Relaxed structures: InBi3Te4

One point defect at a time was put into InBi3Te4: In vacancy; Te vacancy (next to 4 Bi and 2 In). The perfect cell has 40 atoms. Its lattice was held, and the atoms relaxed.

InBi3Te4 (I4/mmm), relaxed in PBEsol:
{"group": "I4/mmm", "cell": {"a": 6.392, "c": 12.625}, "sites": [["Bi", "2a", 0, 0, 0], ["Bi", "4d", 0, 0.5, 0.25], ["In", "2b", 0, 0, 0.5], ["Te", "4c", 0, 0.5, 0], ["Te", "4e", 0, 0, 0.2474]]}

A neutral In vacancy in InBi3Te4 (I4/mmm), 40-atom cell, relaxed in r2SCAN:
{"group": "I4/m", "cell": {"a": 14.47, "c": 12.756}, "sites": [["Bi", "2b", 0, 0, 0.5], ["Bi", "4d", 0, 0.5, 0.25], ["Bi", "8h", 0.1011, 0.2991, 0], ["Bi", "16i", 0.0984, 0.8012, 0.2492], ["In", "8h", 0.1062, 0.3015, 0.5], ["Te", "4c", 0, 0.5, 0], ["Te", "4e", 0, 0, 0.2523], ["Te", "8h", 0.0995, 0.8005, 0], ["Te", "8h", 0.1006, 0.7999, 0.5], ["Te", "16i", 0.1, 0.2997, 0.2473]]}

A neutral In vacancy in InBi3Te4 (I4/mmm), 40-atom cell, relaxed in PBEsol:
{"group": "I4/m", "cell": {"a": 14.292, "c": 12.625}, "sites": [["Bi", "2b", 0, 0, 0.5], ["Bi", "4d", 0, 0.5, 0.25], ["Bi", "8h", 0.1006, 0.299, 0], ["Bi", "16i", 0.0988, 0.801, 0.2493], ["In", "8h", 0.1054, 0.3012, 0.5], ["Te", "4c", 0, 0.5, 0], ["Te", "4e", 0, 0, 0.2516], ["Te", "8h", 0.0993, 0.8003, 0], ["Te", "8h", 0.1003, 0.7999, 0.5], ["Te", "16i", 0.1003, 0.2997, 0.2479]]}

A neutral Te vacancy (next to 4 Bi and 2 In) in InBi3Te4 (I4/mmm), 40-atom cell, relaxed in r2SCAN:
{"group": "C2/m", "cell": {"a": 20.464, "b": 12.756, "c": 14.47, "beta": 135.0}, "sites": [["Bi", "2c", 0, 0, 0.5], ["Bi", "4g", 0, 0.3304, 0], ["Bi", "4i", 0.0662, 0.5, 0.9333], ["Bi", "4i", 0.2008, 0, 0.2905], ["Bi", "8j", 0.1026, 0.2508, 0.4003], ["Bi", "8j", 0.1981, 0.2484, 0.8047], ["In", "2d", 0, 0.5, 0.5], ["In", "4i", 0.094, 0, 0.9019], ["In", "4i", 0.193, 0.5, 0.288], ["Te", "2a", 0, 0, 0], ["Te", "4h", 0, 0.2495, 0.5], ["Te", "4i", 0.097, 0, 0.3982], ["Te", "4i", 0.098, 0.5, 0.3979], ["Te", "4i", 0.1985, 0, 0.7979], ["Te", "4i", 0.2057, 0.5, 0.8032], ["Te", "8j", 0.1046, 0.2408, 0.8922], ["Te", "8j", 0.1995, 0.2494, 0.3046]]}

A neutral Te vacancy (next to 4 Bi and 2 In) in InBi3Te4 (I4/mmm), 40-atom cell, relaxed in PBEsol:
{"group": "C2/m", "cell": {"a": 20.213, "b": 12.625, "c": 14.292, "beta": 135.0}, "sites": [["Bi", "2c", 0, 0, 0.5], ["Bi", "4g", 0, 0.3238, 0], ["Bi", "4i", 0.0674, 0.5, 0.9321], ["Bi", "4i", 0.2004, 0, 0.2905], ["Bi", "8j", 0.1019, 0.2501, 0.4005], ["Bi", "8j", 0.1997, 0.2494, 0.8044], ["In", "2d", 0, 0.5, 0.5], ["In", "4i", 0.0944, 0, 0.8997], ["In", "4i", 0.1857, 0.5, 0.2773], ["Te", "2a", 0, 0, 0], ["Te", "4h", 0, 0.2496, 0.5], ["Te", "4i", 0.0986, 0.5, 0.3988], ["Te", "4i", 0.1007, 0, 0.4015], ["Te", "4i", 0.1999, 0, 0.8002], ["Te", "4i", 0.2035, 0.5, 0.8043], ["Te", "8j", 0.1024, 0.2449, 0.8926], ["Te", "8j", 0.198, 0.2501, 0.2999]]}
